Ni3Al4 (Cm)

Ni3Al4 was built from Co3Al4 (Cm; itself made from Al by substitution) by replacing Co by Ni.

How was it computed?
PBEsol: plane-wave DFT (VASP), gave the structure
MACE-MPA-0: machine-learned potential, relaxed for itself

Computing times, on virtual CPUs of a shared server
Method | k-points | One run
PBEsol (VASP) | 14×14×5 | 4.5 min on 1 CPU
r2SCAN (VASP) | 14×14×5 | 5.9 min on 8 CPUs
MACE-MPA-0 | n/a | under 1 s on 1 CPU
One run is the wall time to compute the 7-atom cell from scratch, at fixed geometry with those k-points, plus any analysis of its bands, orbitals and charges, which differs between methods.

The density of states is a broadened average over interpolated bands, and can be 20% or more from the value at the Fermi level itself. The properties listed below are for a state with no moment on Ni.

Where are the atoms?
Monoclinic, Cm (No. 8), with a = 8.710 Å, b = 2.777 Å, c = 7.455 Å, β = 90.6°
Al 2a (0.016, 0, 0.002), 2a (0.281, 0, 0.795), 2a (0.108, 0, 0.476), 2a (0.743, 0, 0.198)
Ni 2a (0.555, 0, 0.739), 2a (0.835, 0, 0.530), 2a (0.463, 0, 0.261)

What does the calculation predict?
Property | PBEsol | MACE-MPA-0
Formation energy (eV/atom) | −0.447 | −0.448
Volume per atom (Å³) | 12.88 | 13.06
Bulk modulus (GPa) | n/a | 110
Density of states at E_F (states/eV per atom) | 0.33 | n/a

It has no band gap in PBEsol, and the states at the Fermi level are mainly Ni d.

What is known of its stability?
At 0 K, MACE-MPA-0 finds no imaginary vibration in a supercell of 56 atoms.